Relaxed structures: WMoS2Se2

The amount of Cl in a sheet of strained WMoS2Se2 was varied, by putting it in place of one Se atom in cells of 36, 24 and 12 atoms. In each cell the atoms relaxed at a fixed lattice.

A sheet of WMoS2Se2, under +2.25% of biaxial strain in its plane, relaxed in PBEsol (our DFT code):
6
Lattice="5.6724 0 0 0 3.2759 0 0 0 16.3951" pbc="T T F"
Se 1.837 0 6.543
S 4.664 1.638 6.672
W 3.757 0 8.198
Mo 0.856 1.638 8.198
S 4.664 1.638 9.723
Se 1.837 0 9.852

A sheet of WMoS2Se2, under +2.25% of biaxial strain in its plane, relaxed in LDA (GPAW):
6
Lattice="5.6724 0 0 0 3.2759 0 0 0 16.3951" pbc="T T F"
Se 1.837 0 6.561
S 4.663 1.638 6.688
W 3.758 0 8.198
Mo 0.854 1.638 8.198
S 4.663 1.638 9.708
Se 1.837 0 9.834

A sheet of WMoS2Se2, under +2.25% of biaxial strain in its plane, relaxed in r2SCAN (VASP):
6
Lattice="5.6724 0 0 0 3.2759 0 0 0 16.3951" pbc="T T F"
Se 1.838 0 6.532
S 4.662 1.638 6.665
W 3.754 0 8.198
Mo 0.858 1.638 8.198
S 4.662 1.638 9.73
Se 1.838 0 9.864

Cl substituting for Se in a sheet of WMoS2Se2, under +2.25% of biaxial strain in its plane, 8.33% Cl, relaxed in PBEsol (our DFT code):
36
Lattice="5.6724 9.8276 0 -11.3448 0 0 0 0 16.3951" pbc="T T F"
Se -3.818 0 6.549
Se -3.837 3.275 6.543
Se 1.836 3.277 6.549
Se -3.837 6.551 6.549
Se 1.836 6.552 6.543
Cl -9.491 0 6.671
S -6.681 1.633 6.669
S -1.01 1.641 6.666
S -6.69 4.904 6.668
S -1.017 4.924 6.668
S -1.009 8.195 6.669
S 4.663 8.186 6.666
W -7.56 0 8.206
W -1.888 0 8.199
Mo -4.83 1.634 8.19
Mo 0.832 1.646 8.198
W -7.582 3.264 8.197
W -1.905 3.278 8.188
Mo -4.834 4.916 8.189
Mo 0.839 4.912 8.189
W 3.767 6.55 8.188
W -1.909 6.563 8.197
Mo -4.84 8.182 8.198
Mo 0.843 8.194 8.19
S -6.675 1.627 9.727
S -1.004 1.651 9.723
S -6.685 4.911 9.717
S -1.013 4.917 9.717
S -1.003 8.2 9.727
S 4.668 8.176 9.723
Se -9.508 0 9.844
Se -3.825 0 9.838
Se -3.835 3.277 9.837
Se 1.829 3.275 9.843
Se -3.843 6.553 9.843
Se 1.838 6.551 9.837

Cl substituting for Se in a sheet of WMoS2Se2, under +2.25% of biaxial strain in its plane, 12.5% Cl, spin-polarized, relaxed in PBEsol (our DFT code):
24
Lattice="-5.6724 6.5518 0 -5.6724 -6.5518 0 0 0 16.3951" pbc="T T F"
Se -3.816 0 6.535
Se -3.842 -3.285 6.552
Cl -9.467 0 6.62
Se -3.842 3.285 6.552
S -6.696 -4.911 6.666
S -6.676 -1.631 6.663
S -6.676 1.631 6.663
S -6.696 4.911 6.666
Mo -4.851 -4.925 8.201
W -7.578 -3.264 8.19
Mo -4.823 -1.627 8.188
W -7.559 0 8.201
W -1.905 0 8.201
Mo -4.823 1.627 8.188
W -7.578 3.264 8.19
Mo -4.851 4.925 8.201
S -6.686 -4.9 9.726
S -6.674 -1.626 9.723
S -6.674 1.626 9.723
S -6.686 4.9 9.726
Se -3.845 -3.285 9.834
Se -9.503 0 9.848
Se -3.831 0 9.85
Se -3.845 3.285 9.834

Cl substituting for Se in a sheet of WMoS2Se2, under +2.25% of biaxial strain in its plane, 25% Cl, relaxed in PBEsol (our DFT code):
12
Lattice="5.6724 3.2759 0 -5.6724 3.2759 0 0 0 16.3951" pbc="T T F"
Cl -3.81 3.276 6.631
Se 1.844 3.276 6.563
S -1.018 1.639 6.652
S -1.018 4.913 6.652
Mo 0.807 1.646 8.189
W -1.875 3.276 8.19
W 3.795 3.276 8.197
Mo 0.807 4.906 8.189
S -1.006 1.661 9.728
S -1.006 4.891 9.728
Se -3.834 3.276 9.828
Se 1.832 3.276 9.825

Cl substituting for Se in a sheet of WMoS2Se2, under +2.25% of biaxial strain in its plane, 25% Cl, relaxed in LDA (GPAW):
12
Lattice="5.6724 3.2759 0 -5.6724 3.2759 0 0 0 16.3951" pbc="T T F"
Se 1.844 3.276 6.581
S -1.019 1.636 6.669
Cl -3.805 3.276 6.658
S -1.019 4.916 6.669
Mo 0.807 1.641 8.186
W -1.873 3.276 8.188
W 3.794 3.276 8.198
Mo 0.807 4.911 8.186
S -1.006 1.66 9.71
S -1.006 4.892 9.71
Se -3.831 3.276 9.809
Se 1.829 3.276 9.804

Cl substituting for Se in a sheet of WMoS2Se2, under +2.25% of biaxial strain in its plane, 25% Cl, relaxed in r2SCAN (VASP):
12
Lattice="5.6724 3.2759 0 -5.6724 3.2759 0 0 0 16.3951" pbc="T T F"
Se 1.847 3.276 6.549
S -1.018 1.64 6.648
Cl -3.813 3.276 6.594
S -1.018 4.912 6.648
Mo 0.812 1.656 8.193
W -1.875 3.276 8.194
W 3.789 3.276 8.196
Mo 0.812 4.895 8.193
S -1.008 1.661 9.737
S -1.008 4.891 9.737
Se -3.835 3.276 9.834
Se 1.836 3.276 9.845
